Relaxed structures: BaB2ZrO6

Biaxial strain was applied to BaB2ZrO6 in the (0001) plane. Positive strain is tensile. The atoms and the rest of the lattice relaxed, so that the only stress is the imposed one.

BaB2ZrO6 (R-3), -1% biaxial strain in the (0001) plane, relaxed in PBEsol (Quantum ESPRESSO):
{"group": "R-3", "cell": {"a": 5.12, "c": 17.151}, "sites": [["B", "6c", 0, 0, 0.2379], ["Ba", "3a", 0, 0, 0], ["O", "18f", 0.0327, 0.451, 0.9063], ["Zr", "3b", 0, 0, 0.5]]}

BaB2ZrO6 (R-3), -2% biaxial strain in the (0001) plane, relaxed in PBEsol (Quantum ESPRESSO):
{"group": "R-3", "cell": {"a": 5.068, "c": 17.463}, "sites": [["B", "6c", 0, 0, 0.2371], ["Ba", "3a", 0, 0, 0], ["O", "18f", 0.0321, 0.5888, 0.9056], ["Zr", "3b", 0, 0, 0.5]]}

BaB2ZrO6 (R-3), -3% biaxial strain in the (0001) plane, relaxed in PBEsol (Quantum ESPRESSO):
{"group": "R-3", "cell": {"a": 5.017, "c": 17.788}, "sites": [["B", "6c", 0, 0, 0.2362], ["Ba", "3a", 0, 0, 0], ["O", "18f", 0.0317, 0.5964, 0.9049], ["Zr", "3b", 0, 0, 0.5]]}

BaB2ZrO6 (R-3), -3% biaxial strain in the (0001) plane, other dimensions held, relaxed in PBEsol (Quantum ESPRESSO):
{"group": "R-3", "cell": {"a": 5.017, "c": 16.866}, "sites": [["B", "6c", 0, 0, 0.2398], ["Ba", "3a", 0, 0, 0], ["O", "18f", 0.03, 0.585, 0.9082], ["Zr", "3b", 0, 0, 0.5]]}
